Relaxed structures: TiPt3

A uniaxial stress strained TiPt3 along [110]. Positive strain is tensile. The atoms and the rest of the lattice relaxed, so that the only stress is the imposed one.

TiPt3 (Pm-3m), relaxed in PBEsol+D3(BJ) (our DFT code):
{"group": "Pm-3m", "cell": {"a": 3.86}, "sites": [["Pt", "3c", 0, 0.5, 0.5], ["Ti", "1a", 0, 0, 0]]}

TiPt3 (Pm-3m), relaxed in LAK (VASP):
{"group": "Pm-3m", "cell": {"a": 3.965}, "sites": [["Pt", "3c", 0, 0.5, 0.5], ["Ti", "1a", 0, 0, 0]]}

TiPt3 (Pm-3m), -1% uniaxial strain along [110], relaxed in r2SCAN (VASP):
{"group": "Cmmm", "cell": {"a": 5.495, "b": 5.555, "c": 3.944}, "sites": [["Pt", "2b", 0, 0.5, 0], ["Pt", "4f", 0.25, 0.25, 0.5], ["Ti", "2a", 0, 0, 0]]}

TiPt3 (Pm-3m), -1% uniaxial strain along [110], relaxed in PBEsol (GPAW):
{"group": "Cmmm", "cell": {"a": 5.462, "b": 5.522, "c": 3.921}, "sites": [["Pt", "2b", 0, 0.5, 0], ["Pt", "4f", 0.25, 0.25, 0.5], ["Ti", "2a", 0, 0, 0]]}

TiPt3 (Pm-3m), -1% uniaxial strain along [110], relaxed in PBEsol+D3(BJ) (our DFT code):
{"group": "Cmmm", "cell": {"a": 5.405, "b": 5.463, "c": 3.88}, "sites": [["Pt", "2b", 0, 0.5, 0], ["Pt", "4f", 0.25, 0.25, 0.5], ["Ti", "2a", 0, 0, 0]]}

TiPt3 (Pm-3m), -2% uniaxial strain along [110], relaxed in r2SCAN (VASP):
{"group": "Cmmm", "cell": {"a": 5.439, "b": 5.562, "c": 3.962}, "sites": [["Pt", "2b", 0, 0.5, 0], ["Pt", "4f", 0.25, 0.25, 0.5], ["Ti", "2a", 0, 0, 0]]}

TiPt3 (Pm-3m), -2% uniaxial strain along [110], relaxed in PBEsol (GPAW):
{"group": "Cmmm", "cell": {"a": 5.407, "b": 5.527, "c": 3.939}, "sites": [["Pt", "2b", 0, 0.5, 0], ["Pt", "4f", 0.25, 0.25, 0.5], ["Ti", "2a", 0, 0, 0]]}

TiPt3 (Pm-3m), -2% uniaxial strain along [110], relaxed in PBEsol+D3(BJ) (our DFT code):
{"group": "Cmmm", "cell": {"a": 5.35, "b": 5.468, "c": 3.897}, "sites": [["Pt", "2b", 0, 0.5, 0], ["Pt", "4f", 0.25, 0.25, 0.5], ["Ti", "2a", 0, 0, 0]]}

TiPt3 (Pm-3m), -3% uniaxial strain along [110], relaxed in r2SCAN (VASP):
{"group": "Cmmm", "cell": {"a": 5.384, "b": 5.569, "c": 3.98}, "sites": [["Pt", "2b", 0, 0.5, 0], ["Pt", "4f", 0.25, 0.25, 0.5], ["Ti", "2a", 0, 0, 0]]}

TiPt3 (Pm-3m), -3% uniaxial strain along [110], relaxed in PBEsol (GPAW):
{"group": "Cmmm", "cell": {"a": 5.352, "b": 5.534, "c": 3.956}, "sites": [["Pt", "2b", 0, 0.5, 0], ["Pt", "4f", 0.25, 0.25, 0.5], ["Ti", "2a", 0, 0, 0]]}

TiPt3 (Pm-3m), -3% uniaxial strain along [110], relaxed in PBEsol+D3(BJ) (our DFT code):
{"group": "Cmmm", "cell": {"a": 5.296, "b": 5.474, "c": 3.915}, "sites": [["Pt", "2b", 0, 0.5, 0], ["Pt", "4f", 0.25, 0.25, 0.5], ["Ti", "2a", 0, 0, 0]]}

TiPt3 (Pm-3m), -3% uniaxial strain along [110], relaxed in LAK (VASP):
{"group": "Cmmm", "cell": {"a": 5.44, "b": 5.625, "c": 4.021}, "sites": [["Pt", "2b", 0, 0.5, 0], ["Pt", "4f", 0.25, 0.25, 0.5], ["Ti", "2a", 0, 0, 0]]}

TiPt3 (Pm-3m), -3% uniaxial strain along [110], other dimensions held, relaxed in r2SCAN (VASP):
{"group": "Cmmm", "cell": {"a": 5.384, "b": 5.55, "c": 3.925}, "sites": [["Pt", "2b", 0, 0.5, 0], ["Pt", "4f", 0.25, 0.25, 0.5], ["Ti", "2a", 0, 0, 0]]}

TiPt3 (Pm-3m), -3% uniaxial strain along [110], other dimensions held, relaxed in PBEsol (GPAW):
{"group": "Cmmm", "cell": {"a": 5.352, "b": 5.517, "c": 3.901}, "sites": [["Pt", "2b", 0, 0.5, 0], ["Pt", "4f", 0.25, 0.25, 0.5], ["Ti", "2a", 0, 0, 0]]}

TiPt3 (Pm-3m), -3% uniaxial strain along [110], other dimensions held, relaxed in PBEsol+D3(BJ) (our DFT code):
{"group": "Cmmm", "cell": {"a": 5.296, "b": 5.459, "c": 3.86}, "sites": [["Pt", "2b", 0, 0.5, 0], ["Pt", "4f", 0.25, 0.25, 0.5], ["Ti", "2a", 0, 0, 0]]}
